Relaxed structures: SnGe13

One point defect at a time was put into SnGe13: Ge vacancy (site 12 of 13); Ge vacancy (site 13 of 13); H interstitial. The perfect cell has 42 atoms. Its lattice was held, and the atoms relaxed.

SnGe13 (R3m), relaxed in r2SCAN:
{"group": "R3m", "cell": {"a": 4.062, "c": 69.658}, "sites": [["Ge", "3a", 0, 0, 0.1085], ["Ge", "3a", 0, 0, 0.1438], ["Ge", "3a", 0, 0, 0.2488], ["Ge", "3a", 0, 0, 0.284], ["Ge", "3a", 0, 0, 0.395], ["Ge", "3a", 0, 0, 0.4303], ["Ge", "3a", 0, 0, 0.5353], ["Ge", "3a", 0, 0, 0.5706], ["Ge", "3a", 0, 0, 0.7168], ["Ge", "3a", 0, 0, 0.8219], ["Ge", "3a", 0, 0, 0.8572], ["Ge", "3a", 0, 0, 0.9622], ["Ge", "3a", 0, 0, 0.9973], ["Sn", "3a", 0, 0, 0.6789]]}

SnGe13 (started in R3m), relaxed in PBEsol (doubtful: it relaxed to a cell whose proportions differ from the given one's by over 8%):
{"group": "Cm", "cell": {"a": 7.036, "b": 4.062, "c": 23.308, "beta": 95.78}, "sites": [["Ge", "2a", 0.0028, 0, 0.0082], ["Ge", "2a", 0.0379, 0, 0.1135], ["Ge", "2a", 0.0696, 0.5, 0.709], ["Ge", "2a", 0.1049, 0.5, 0.8151], ["Ge", "2a", 0.1428, 0, 0.4285], ["Ge", "2a", 0.1782, 0, 0.5345], ["Ge", "2a", 0.2161, 0.5, 0.1481], ["Ge", "2a", 0.2514, 0.5, 0.2541], ["Ge", "2a", 0.2831, 0, 0.8495], ["Ge", "2a", 0.3563, 0.5, 0.5688], ["Ge", "2a", 0.3916, 0.5, 0.6748], ["Ge", "2a", 0.4295, 0, 0.2884], ["Ge", "2a", 0.4648, 0, 0.3943], ["Sn", "2a", 0.3211, 0, 0.9632]]}

SnGe13 (started in R3m), relaxed in HISS:
{"group": "Cm", "cell": {"a": 6.985, "b": 4.033, "c": 23.179, "beta": 95.77}, "sites": [["Ge", "2a", 0.0354, 0.5, 0.6061], ["Ge", "2a", 0.0707, 0.5, 0.7121], ["Ge", "2a", 0.1083, 0, 0.3249], ["Ge", "2a", 0.1436, 0, 0.4309], ["Ge", "2a", 0.2164, 0.5, 0.1494], ["Ge", "2a", 0.2489, 0, 0.7467], ["Ge", "2a", 0.2843, 0, 0.8527], ["Ge", "2a", 0.3219, 0.5, 0.4655], ["Ge", "2a", 0.3572, 0.5, 0.5715], ["Ge", "2a", 0.3948, 0, 0.1843], ["Ge", "2a", 0.4301, 0, 0.2903], ["Ge", "2a", 0.4625, 0.5, 0.8872], ["Ge", "2a", 0.4975, 0.5, 0.9927], ["Sn", "2a", 0.1785, 0.5, 0.0357]]}

SnGe13 (started in R3m), relaxed in HSE06:
{"group": "Cm", "cell": {"a": 7.041, "b": 4.065, "c": 23.315, "beta": 95.78}, "sites": [["Ge", "2a", 0.0022, 0, 0.0069], ["Ge", "2a", 0.0375, 0, 0.1126], ["Ge", "2a", 0.0699, 0.5, 0.7097], ["Ge", "2a", 0.1054, 0.5, 0.8159], ["Ge", "2a", 0.1428, 0, 0.4284], ["Ge", "2a", 0.1782, 0, 0.5346], ["Ge", "2a", 0.2157, 0.5, 0.1471], ["Ge", "2a", 0.2511, 0.5, 0.2534], ["Ge", "2a", 0.2837, 0, 0.8508], ["Ge", "2a", 0.3564, 0.5, 0.5691], ["Ge", "2a", 0.3918, 0.5, 0.6752], ["Ge", "2a", 0.4292, 0, 0.2877], ["Ge", "2a", 0.4646, 0, 0.3939], ["Sn", "2a", 0.3216, 0, 0.9648]]}

A neutral Ge vacancy (site 12 of 13) in SnGe13 (R3m), 42-atom cell, relaxed in r2SCAN:
41
Lattice="0 -7.0361 0 6.0935 -3.5181 0 2.0311 1.1727 23.2193" pbc="T T T"
Ge 4.071 -7.031 0.366
Ge 2.01 -3.511 0.375
Ge 6.089 -3.54 0.375
Ge 4.26 -6.922 2.839
Ge 6.095 -3.766 2.851
Ge 1.817 -3.393 2.851
Ge 2.029 -5.861 3.379
Ge 4.063 -2.348 3.379
Ge 6.101 -5.859 5.54
Ge 2.036 -5.861 5.828
Ge 4.067 -2.342 5.828
Ge 6.098 -8.171 6.559
Ge 4.098 -4.706 6.559
Ge 2.007 -1.186 6.563
Ge 6.097 -8.175 9.05
Ge 4.093 -4.704 9.05
Ge 2.01 -1.185 9.052
Ge 4.055 -7.04 9.87
Ge 2.047 -3.523 9.869
Ge 6.097 -3.502 9.869
Ge 4.057 -7.039 12.355
Ge 2.04 -3.522 12.355
Ge 6.095 -3.509 12.355
Ge 2.033 -5.864 13.182
Ge 6.095 -5.863 13.163
Ge 4.063 -2.344 13.182
Ge 2.031 -5.866 15.663
Ge 6.094 -5.863 15.651
Ge 4.06 -2.345 15.663
Ge 6.092 -8.208 16.477
Ge 4.063 -4.692 16.477
Ge 2.029 -1.174 16.488
Ge 6.091 -8.209 18.96
Ge 4.061 -4.693 18.96
Ge 2.028 -1.175 18.977
Ge 4.067 -7.034 19.793
Ge 2.03 -3.529 19.796
Ge 6.084 -3.514 19.796
Sn 4.048 -7.044 22.468
Sn 2.028 -3.514 22.473
Sn 6.095 -3.523 22.473

A neutral Ge vacancy (site 12 of 13) in SnGe13 (R3m), 42-atom cell, relaxed in PBEsol (doubtful: it relaxed to a cell whose proportions differ from the given one's by over 8%):
41
Lattice="0 -7.0365 0 6.0938 -3.5182 0 2.0312 1.1727 23.1901" pbc="T T T"
Ge 4.061 -7.038 0.4
Ge 2.011 -3.518 0.415
Ge 6.084 -3.536 0.415
Ge 4.338 -6.877 2.874
Ge 6.08 -3.85 2.895
Ge 1.737 -3.365 2.895
Ge 2.025 -5.872 3.347
Ge 4.053 -2.347 3.347
Ge 6.11 -5.855 5.381
Ge 2.039 -5.861 5.808
Ge 4.069 -2.341 5.808
Ge 6.103 -8.141 6.521
Ge 4.126 -4.717 6.521
Ge 1.987 -1.199 6.533
Ge 6.101 -8.173 9.01
Ge 4.098 -4.703 9.01
Ge 2.013 -1.183 9.018
Ge 4.058 -7.039 9.848
Ge 2.052 -3.522 9.846
Ge 6.101 -3.498 9.846
Ge 4.061 -7.038 12.331
Ge 2.042 -3.522 12.329
Ge 6.096 -3.507 12.329
Ge 6.099 -5.86 13.148
Ge 2.035 -5.864 13.168
Ge 4.064 -2.343 13.168
Ge 2.031 -5.866 15.648
Ge 6.096 -5.863 15.635
Ge 4.061 -2.344 15.648
Ge 6.093 -8.207 16.467
Ge 4.064 -4.692 16.467
Ge 2.03 -1.174 16.481
Ge 6.091 -8.209 18.95
Ge 4.062 -4.693 18.95
Ge 2.026 -1.176 18.971
Ge 4.067 -7.034 19.786
Ge 2.03 -3.531 19.788
Ge 6.082 -3.513 19.788
Sn 4.037 -7.051 22.458
Sn 2.023 -3.511 22.46
Sn 6.096 -3.529 22.46

A neutral Ge vacancy (site 12 of 13) in SnGe13 (R3m), 42-atom cell, relaxed in HSE06:
41
Lattice="0 -7.0414 0 6.0981 -3.5207 0 2.0327 1.1736 23.1962" pbc="T T T"
Ge 4.083 -7.031 0.384
Ge 2.015 -3.51 0.38
Ge 6.098 -3.541 0.38
Ge 4.303 -6.904 2.863
Ge 6.101 -3.792 2.858
Ge 1.799 -3.383 2.858
Ge 2.034 -5.866 3.357
Ge 4.067 -2.347 3.357
Ge 6.095 -5.869 5.574
Ge 2.032 -5.868 5.807
Ge 4.065 -2.348 5.807
Ge 2.013 -1.185 6.549
Ge 6.097 -8.194 6.55
Ge 4.083 -4.706 6.55
Ge 6.098 -8.184 9.04
Ge 4.093 -4.71 9.04
Ge 2.005 -1.19 9.039
Ge 4.053 -7.049 9.858
Ge 2.044 -3.528 9.858
Ge 6.098 -3.507 9.858
Ge 4.059 -7.045 12.341
Ge 2.04 -3.525 12.341
Ge 6.097 -3.512 12.341
Ge 6.098 -5.868 13.15
Ge 2.032 -5.869 13.168
Ge 4.064 -2.347 13.168
Ge 2.033 -5.87 15.647
Ge 6.099 -5.867 15.637
Ge 4.064 -2.346 15.647
Ge 6.098 -8.214 16.46
Ge 4.066 -4.695 16.46
Ge 2.031 -1.174 16.471
Ge 6.099 -8.214 18.941
Ge 4.067 -4.694 18.941
Ge 2.032 -1.174 18.96
Ge 4.074 -7.037 19.773
Ge 2.033 -3.531 19.774
Ge 6.09 -3.515 19.774
Sn 4.057 -7.046 22.442
Sn 2.032 -3.511 22.443
Sn 6.106 -3.526 22.443

A neutral Ge vacancy (site 13 of 13) in SnGe13 (R3m), 42-atom cell, spin-polarized, relaxed in r2SCAN:
41
Lattice="0 -7.0361 0 6.0935 -3.5181 0 2.0311 1.1727 23.2193" pbc="T T T"
Ge 4.072 -7.04 0.077
Ge 2.032 -3.508 0.077
Ge 6.081 -3.525 2.234
Ge 4.06 -7.04 2.538
Ge 2.026 -3.518 2.538
Ge 1.973 -5.897 3.274
Ge 6.089 -5.809 3.285
Ge 4.107 -2.376 3.285
Ge 2.018 -5.871 5.76
Ge 6.091 -5.853 5.767
Ge 4.07 -2.352 5.767
Ge 6.092 -8.208 6.58
Ge 4.056 -4.694 6.58
Ge 2.031 -1.175 6.58
Ge 6.093 -8.208 9.059
Ge 4.059 -4.693 9.059
Ge 2.032 -1.174 9.059
Ge 4.06 -7.036 9.878
Ge 2.03 -3.52 9.878
Ge 6.093 -3.518 9.873
Ge 4.06 -7.036 12.354
Ge 2.03 -3.52 12.354
Ge 6.095 -3.517 12.351
Ge 2.03 -5.864 13.18
Ge 6.093 -5.864 13.165
Ge 4.062 -2.345 13.165
Ge 6.094 -5.863 15.64
Ge 4.063 -2.345 15.64
Ge 2.032 -5.863 15.665
Ge 6.084 -8.204 16.462
Ge 4.073 -4.685 16.461
Ge 2.031 -1.183 16.462
Ge 6.101 -8.21 18.944
Ge 4.064 -4.69 18.942
Ge 2.034 -1.166 18.944
Ge 4.054 -7.027 19.767
Ge 2.035 -3.53 19.767
Ge 6.109 -3.509 19.772
Sn 3.68 -6.799 22.453
Sn 2.045 -3.968 22.453
Sn 6.486 -3.291 22.466

A neutral Ge vacancy (site 13 of 13) in SnGe13 (R3m), 42-atom cell, spin-polarized, relaxed in PBEsol (doubtful: it relaxed to a cell whose proportions differ from the given one's by over 8%):
41
Lattice="0 -7.0365 0 6.0938 -3.5182 0 2.0312 1.1727 23.1901" pbc="T T T"
Ge 4.065 -7.035 0.046
Ge 2.033 -3.517 0.046
Ge 6.087 -3.522 2.129
Ge 4.059 -7.04 2.509
Ge 2.027 -3.519 2.509
Ge 1.965 -5.902 3.24
Ge 6.09 -5.795 3.245
Ge 4.12 -2.383 3.245
Ge 2.014 -5.873 5.726
Ge 6.092 -5.849 5.727
Ge 4.074 -2.355 5.727
Ge 6.092 -8.204 6.554
Ge 4.055 -4.696 6.554
Ge 2.035 -1.177 6.554
Ge 6.093 -8.206 9.034
Ge 4.059 -4.693 9.034
Ge 2.034 -1.175 9.034
Ge 4.06 -7.036 9.864
Ge 2.031 -3.52 9.864
Ge 6.095 -3.518 9.856
Ge 4.06 -7.035 12.342
Ge 2.031 -3.521 12.342
Ge 6.096 -3.517 12.337
Ge 2.031 -5.864 13.179
Ge 6.094 -5.863 13.161
Ge 4.063 -2.346 13.161
Ge 6.095 -5.862 15.637
Ge 4.065 -2.345 15.637
Ge 2.033 -5.863 15.666
Ge 6.085 -8.202 16.468
Ge 4.075 -4.684 16.468
Ge 2.033 -1.184 16.468
Ge 6.1 -8.212 18.952
Ge 4.062 -4.691 18.953
Ge 2.033 -1.166 18.952
Ge 4.054 -7.029 19.779
Ge 2.033 -3.529 19.779
Ge 6.108 -3.51 19.786
Sn 3.651 -6.798 22.463
Sn 2.032 -3.994 22.463
Sn 6.519 -3.273 22.476

A neutral H interstitial in SnGe13 (R3m), 42-atom cell, relaxed in r2SCAN:
43
Lattice="0 -7.0361 0 6.0935 -3.5181 0 2.0311 1.1727 23.2193" pbc="T T T"
H 5.215 -7.716 0.216
Ge 2.112 -3.542 0.226
Ge 0.056 -0.064 0.222
Ge 3.858 -6.921 0.356
Ge 1.947 -3.48 2.681
Ge 6.022 -3.459 2.679
Ge 3.939 -6.96 2.788
Ge 1.919 -5.797 3.529
Ge 6.014 -5.805 3.467
Ge 3.975 -2.302 3.466
Ge 6.038 -5.826 5.926
Ge 4.003 -2.313 5.925
Ge 1.955 -5.818 5.97
Ge 6.02 -8.166 6.73
Ge 4.006 -4.656 6.717
Ge 1.974 -1.14 6.717
Ge 6.037 -8.175 9.18
Ge 4.016 -4.662 9.17
Ge 1.984 -1.144 9.171
Ge 4.011 -7.006 9.962
Ge 1.984 -3.491 9.951
Ge 6.047 -3.49 9.954
Ge 4.028 -7.015 12.411
Ge 2 -3.5 12.401
Ge 6.061 -3.499 12.406
Ge 1.998 -5.844 13.189
Ge 6.065 -5.848 13.186
Ge 4.03 -2.329 13.186
Ge 2.016 -5.852 15.64
Ge 6.083 -5.857 15.639
Ge 4.046 -2.339 15.638
Ge 6.075 -8.205 16.422
Ge 4.055 -4.687 16.416
Ge 2.018 -1.161 16.421
Ge 6.065 -8.219 18.878
Ge 4.064 -4.69 18.874
Ge 2.029 -1.142 18.878
Ge 2.008 -3.505 19.592
Ge 4.061 -7.028 19.689
Ge 6.086 -3.521 19.686
Sn 2.402 -3.735 22.163
Sn 4.098 -7.104 22.332
Sn 6.165 -3.519 22.33

A neutral H interstitial in SnGe13 (R3m), 42-atom cell, relaxed in PBEsol (doubtful: it relaxed to a cell whose proportions differ from the given one's by over 8%):
43
Lattice="0 -7.0365 0 6.0938 -3.5182 0 2.0312 1.1727 23.1901" pbc="T T T"
Ge 2.133 -3.569 0.222
Ge 0.088 -0.072 0.217
H 5.279 -7.747 0.341
Ge 3.891 -6.941 0.349
Ge 1.939 -3.477 2.673
Ge 6.016 -3.454 2.671
Ge 3.928 -6.953 2.787
Ge 1.908 -5.79 3.526
Ge 6.007 -5.8 3.456
Ge 3.967 -2.297 3.453
Ge 6.036 -5.825 5.914
Ge 4.001 -2.314 5.912
Ge 1.951 -5.817 5.967
Ge 6.015 -8.165 6.719
Ge 4.005 -4.656 6.704
Ge 1.972 -1.141 6.704
Ge 6.032 -8.173 9.168
Ge 4.013 -4.66 9.158
Ge 1.981 -1.143 9.158
Ge 4.006 -7.003 9.947
Ge 1.979 -3.489 9.934
Ge 6.043 -3.488 9.937
Ge 4.023 -7.013 12.396
Ge 1.995 -3.497 12.384
Ge 6.057 -3.497 12.39
Ge 1.994 -5.84 13.168
Ge 6.06 -5.845 13.166
Ge 4.025 -2.327 13.164
Ge 6.078 -5.854 15.62
Ge 2.012 -5.848 15.62
Ge 4.041 -2.337 15.616
Ge 6.07 -8.202 16.395
Ge 4.05 -4.684 16.398
Ge 2.014 -1.158 16.394
Ge 6.056 -8.218 18.85
Ge 2.025 -1.133 18.848
Ge 4.057 -4.684 18.859
Ge 1.995 -3.496 19.557
Ge 4.056 -7.025 19.664
Ge 6.083 -3.517 19.66
Sn 2.386 -3.727 22.13
Sn 4.128 -7.128 22.298
Sn 6.198 -3.535 22.295

A neutral H interstitial in SnGe13 (R3m), 42-atom cell, relaxed in HSE06:
43
Lattice="0 -7.0414 0 6.0981 -3.5207 0 2.0327 1.1736 23.1962" pbc="T T T"
H 5.252 -7.732 0.204
Ge 2.122 -3.54 0.219
Ge 0.061 -0.068 0.219
Ge 3.892 -6.941 0.327
Ge 1.945 -3.483 2.674
Ge 6.022 -3.462 2.674
Ge 3.94 -6.968 2.763
Ge 1.921 -5.803 3.515
Ge 6.013 -5.811 3.458
Ge 3.974 -2.301 3.459
Ge 6.041 -5.832 5.916
Ge 4.006 -2.315 5.916
Ge 1.958 -5.824 5.956
Ge 6.025 -8.173 6.72
Ge 4.008 -4.659 6.708
Ge 1.974 -1.141 6.709
Ge 6.042 -8.182 9.17
Ge 4.017 -4.665 9.161
Ge 1.983 -1.145 9.162
Ge 1.984 -3.492 9.942
Ge 6.049 -3.492 9.946
Ge 4.013 -7.01 9.952
Ge 4.027 -7.018 12.402
Ge 1.998 -3.501 12.392
Ge 6.062 -3.5 12.398
Ge 1.996 -5.845 13.179
Ge 6.067 -5.849 13.177
Ge 4.028 -2.327 13.176
Ge 2.015 -5.854 15.629
Ge 6.085 -5.86 15.628
Ge 4.045 -2.34 15.627
Ge 6.076 -8.209 16.415
Ge 4.056 -4.689 16.409
Ge 2.017 -1.159 16.414
Ge 6.058 -8.224 18.874
Ge 4.053 -4.689 18.869
Ge 2.02 -1.136 18.873
Ge 1.996 -3.501 19.578
Ge 4.054 -7.027 19.679
Ge 6.079 -3.519 19.679
Sn 2.459 -3.766 22.121
Sn 4.105 -7.107 22.311
Sn 6.175 -3.523 22.31
